Computed properties of KCuC2 (P4/mmm)

This crystal was derived from RbCuC2 (P4/mmm) by replacing Rb by K.

Method
The geometry is from r2SCAN (our DFT code, 500 eV cutoff) under symmetry constraints. Values from the hybrid HSE06 (VASP), PBEsol (VASP) and the hybrid HISS+SOC (our DFT code) follow a separate relaxation.

Computing times, on virtual CPUs of a shared Intel Xeon server
Method | k-points | One run
r2SCAN (our DFT code) | 6×6×6 | 32 s on 1 CPU
PBEsol (VASP) | 6×6×6 | not given
SCAN (VASP) | 6×6×6 | not given
HSE06 (VASP) | 4×4×4 | not given
HISS+SOC (our DFT code) | 4×4×4 | 3.2 min on 2 CPUs
RPA@r2SCAN (VASP) | n/a | not given
One run is the wall time to compute the 4-atom cell from scratch, at fixed geometry with those k-points, plus any analysis of its bands, orbitals and charges, which differs between methods. Semilocal runs correct the energies, forces and stresses of HSE06 (VASP) and HISS+SOC (our DFT code) for a coarse k-mesh, and a single run's time leaves them out. The RPA's time for a cell covers about twenty starts of its program, on the primitive cell and several k-meshes, which count as one run.

The formation energy's elemental references include diamond-cubic C. HISS is a doubly range-separated hybrid on PBE, with exact exchange only at middle range. The HSE06 k-mesh is coarse, which can put its gap about 0.05 eV off.

Structure
data_KCuC2
_symmetry_space_group_name_H-M 'P4/mmm'
_symmetry_Int_Tables_number 123
_cell_length_a 4.26
_cell_length_b 4.26
_cell_length_c 4.906
_cell_angle_alpha 90
_cell_angle_beta 90
_cell_angle_gamma 90
loop_
_atom_site_label
_atom_site_fract_x
_atom_site_fract_y
_atom_site_fract_z
C1 0.5 0.5 0.127
Cu1 0.5 0.5 0.5
K1 0 0 0

K has 8 C at 3.08 Å.

Stability
At 0 K, r2SCAN finds no imaginary vibration at the zone centre. In r2SCAN it is unstable against its elements. The RPA's numerical error is about 5 meV per atom in a crystal with a clear gap and 15 in one without, or at times three times that, so it doesn't resolve smaller differences. In RPA@r2SCAN (VASP), at the r2SCAN geometry, this crystal's formation energy from the elements is 0.186 eV/atom.

Properties
Property | r2SCAN | HSE06 | PBEsol | HISS+SOC
Band gap (eV) | 1.83 | 3.03 | 1.67 | 3.34
Formation energy (eV/atom) | 0.172 | 0.231 | 0.361 | n/a
Volume per atom (Å³) | 22.26 | 23.22 | 21.97 | 22.72
Mean static permittivity | 6.2 | n/a | 6.6 | n/a
Bulk modulus (GPa) | n/a | n/a | 35 | 34
Harmonic-mean electron mass (m_e) | 0.521 | n/a | 0.533 | 0.570

In r2SCAN the gap is indirect; the valence edge is mainly C p and Cu d; the conduction edge is mainly C p and Cu p. The cohesive energies that follow leave out zero-point motion and spin-orbit coupling. Auxiliary-field quantum Monte Carlo (AFQMC, in our DFT code with VASP) gives a cohesive energy of 4.66 ± 0.05 eV/atom at the r2SCAN geometry, while PBEsol gives 5.02, r2SCAN gives 4.76, Hartree-Fock gives 2.95 and the RPA on Hartree-Fock's orbitals gives 4.26.

Experiment
A sample of this composition has been made, with a cell that fits P42/mmc (Cremer et al., 2002).